Relaxed structures: FeNi2

One point defect at a time was put into FeNi2: Fe vacancy (site 1 of 2); Fe vacancy (site 2 of 2); H interstitial. The perfect cell has 27 atoms. Its lattice was held, and the atoms relaxed.

FeNi2 (P-62m), spin-polarized, relaxed in r2SCAN:
{"group": "P-62m", "cell": {"a": 6.836, "c": 2.448}, "sites": [["Fe", "1a", 0, 0, 0], ["Fe", "2d", "1/3", "2/3", 0.5], ["Ni", "3f", 0, 0.3553, 0], ["Ni", "3g", 0, 0.6916, 0.5]]}

FeNi2 (P-62m), spin-polarized, relaxed in r2SCAN+rVV10:
{"group": "P-62m", "cell": {"a": 6.813, "c": 2.439}, "sites": [["Fe", "1a", 0, 0, 0], ["Fe", "2d", "1/3", "2/3", 0.5], ["Ni", "3f", 0, 0.3552, 0], ["Ni", "3g", 0, 0.6915, 0.5]]}

A neutral Fe vacancy (site 1 of 2) in FeNi2 (P-62m), 27-atom cell, spin-polarized, relaxed in r2SCAN:
{"group": "P-62m", "cell": {"a": 6.836, "c": 7.343}, "sites": [["Fe", "2d", "1/3", "2/3", 0.5], ["Fe", "2e", 0, 0, 0.2789], ["Fe", "4h", "1/3", "2/3", 0.1628], ["Ni", "3f", 0, 0.3329, 0], ["Ni", "3g", 0, 0.7172, 0.5], ["Ni", "6i", 0, 0.3585, 0.3337], ["Ni", "6i", 0, 0.6792, 0.1659]]}

A neutral Fe vacancy (site 1 of 2) in FeNi2 (P-62m), 27-atom cell, spin-polarized, relaxed in PBEsol:
{"group": "P-62m", "cell": {"a": 6.77, "c": 7.306}, "sites": [["Fe", "2d", "1/3", "2/3", 0.5], ["Fe", "2e", 0, 0, 0.3019], ["Fe", "4h", "1/3", "2/3", 0.164], ["Ni", "3f", 0, 0.344, 0], ["Ni", "3g", 0, 0.7083, 0.5], ["Ni", "6i", 0, 0.3591, 0.3329], ["Ni", "6i", 0, 0.6871, 0.1644]]}

A neutral Fe vacancy (site 1 of 2) in FeNi2 (P-62m), 27-atom cell, spin-polarized, relaxed in r2SCAN+rVV10:
{"group": "P-62m", "cell": {"a": 6.813, "c": 7.318}, "sites": [["Fe", "2d", "1/3", "2/3", 0.5], ["Fe", "2e", 0, 0, 0.2776], ["Fe", "4h", "1/3", "2/3", 0.1629], ["Ni", "3f", 0, 0.3323, 0], ["Ni", "3g", 0, 0.7177, 0.5], ["Ni", "6i", 0, 0.3585, 0.3337], ["Ni", "6i", 0, 0.679, 0.1658]]}

A neutral Fe vacancy (site 2 of 2) in FeNi2 (P-62m), 27-atom cell, spin-polarized, relaxed in r2SCAN:
{"group": "P-6", "cell": {"a": 6.836, "c": 7.343}, "sites": [["Fe", "1b", 0, 0, 0.5], ["Fe", "1e", "2/3", "1/3", 0], ["Fe", "2g", 0, 0, 0.1598], ["Fe", "2h", "1/3", "2/3", 0.2496], ["Fe", "2i", "2/3", "1/3", 0.3402], ["Ni", "3j", 0.0477, 0.6875, 0], ["Ni", "3k", 0.0269, 0.3811, 0.5], ["Ni", "6l", 0.0022, 0.6917, 0.3324], ["Ni", "6l", 0.3583, 0.0228, 0.1676]]}

A neutral Fe vacancy (site 2 of 2) in FeNi2 (P-62m), 27-atom cell, spin-polarized, relaxed in PBEsol:
{"group": "P-6", "cell": {"a": 6.77, "c": 7.306}, "sites": [["Fe", "1b", 0, 0, 0.5], ["Fe", "1e", "2/3", "1/3", 0], ["Fe", "2g", 0, 0, 0.1596], ["Fe", "2h", "1/3", "2/3", 0.2498], ["Fe", "2i", "2/3", "1/3", 0.3404], ["Ni", "3j", 0.0458, 0.6885, 0], ["Ni", "3k", 0.024, 0.3792, 0.5], ["Ni", "6l", 0.0033, 0.6931, 0.3331], ["Ni", "6l", 0.3598, 0.0233, 0.1669]]}

A neutral Fe vacancy (site 2 of 2) in FeNi2 (P-62m), 27-atom cell, spin-polarized, relaxed in r2SCAN+rVV10:
{"group": "P-6", "cell": {"a": 6.813, "c": 7.318}, "sites": [["Fe", "1b", 0, 0, 0.5], ["Fe", "1e", "2/3", "1/3", 0], ["Fe", "2g", 0, 0, 0.16], ["Fe", "2h", "1/3", "2/3", 0.2498], ["Fe", "2i", "2/3", "1/3", 0.3401], ["Ni", "3j", 0.0477, 0.6875, 0], ["Ni", "3k", 0.0269, 0.3811, 0.5], ["Ni", "6l", 0.0022, 0.6915, 0.3325], ["Ni", "6l", 0.3582, 0.0227, 0.1675]]}

A neutral H interstitial in FeNi2 (P-62m), 27-atom cell, spin-polarized, relaxed in r2SCAN:
{"group": "Amm2", "cell": {"a": 7.343, "b": 11.841, "c": 6.836}, "sites": [["Fe", "2b", 0.5, 0, 0.9997], ["Fe", "4c", 0.1708, 0, 0.9943], ["Fe", "4d", 0, 0.1675, 0.5015], ["Fe", "8f", 0.3337, 0.1672, 0.4993], ["H", "2a", 0, 0, 0.1947], ["Ni", "2a", 0, 0, 0.6904], ["Ni", "2b", 0.5, 0, 0.355], ["Ni", "4c", 0.1713, 0, 0.3593], ["Ni", "4c", 0.3338, 0, 0.6896], ["Ni", "4d", 0, 0.1552, 0.1542], ["Ni", "4e", 0.5, 0.1773, 0.8218], ["Ni", "8f", 0.1668, 0.178, 0.8214], ["Ni", "8f", 0.3343, 0.1546, 0.1535]]}

A neutral H interstitial in FeNi2 (P-62m), 27-atom cell, spin-polarized, relaxed in PBEsol:
{"group": "Amm2", "cell": {"a": 7.306, "b": 11.725, "c": 6.77}, "sites": [["Fe", "2b", 0.5, 0, 0.9997], ["Fe", "4c", 0.1712, 0, 0.9951], ["Fe", "4d", 0, 0.1672, 0.5013], ["Fe", "8f", 0.3339, 0.1671, 0.4996], ["H", "2a", 0, 0, 0.1881], ["Ni", "2a", 0, 0, 0.6918], ["Ni", "2b", 0.5, 0, 0.3562], ["Ni", "4c", 0.1709, 0, 0.3608], ["Ni", "4c", 0.3337, 0, 0.6906], ["Ni", "4d", 0, 0.1552, 0.1537], ["Ni", "4e", 0.5, 0.178, 0.8213], ["Ni", "8f", 0.1668, 0.1787, 0.821], ["Ni", "8f", 0.3341, 0.1542, 0.1536]]}

A neutral H interstitial in FeNi2 (P-62m), 27-atom cell, spin-polarized, relaxed in r2SCAN+rVV10:
{"group": "Amm2", "cell": {"a": 7.318, "b": 11.8, "c": 6.813}, "sites": [["Fe", "2b", 0.5, 0, 0.0002], ["Fe", "4c", 0.1708, 0, 0.0057], ["Fe", "4d", 0, 0.1674, 0.4986], ["Fe", "8f", 0.3337, 0.1672, 0.5006], ["H", "2a", 0, 0, 0.8058], ["Ni", "2a", 0, 0, 0.3097], ["Ni", "2b", 0.5, 0, 0.6451], ["Ni", "4c", 0.1714, 0, 0.6406], ["Ni", "4c", 0.3338, 0, 0.3104], ["Ni", "4d", 0, 0.1553, 0.8459], ["Ni", "4e", 0.5, 0.1773, 0.1781], ["Ni", "8f", 0.1668, 0.178, 0.1786], ["Ni", "8f", 0.3342, 0.1546, 0.8464]]}
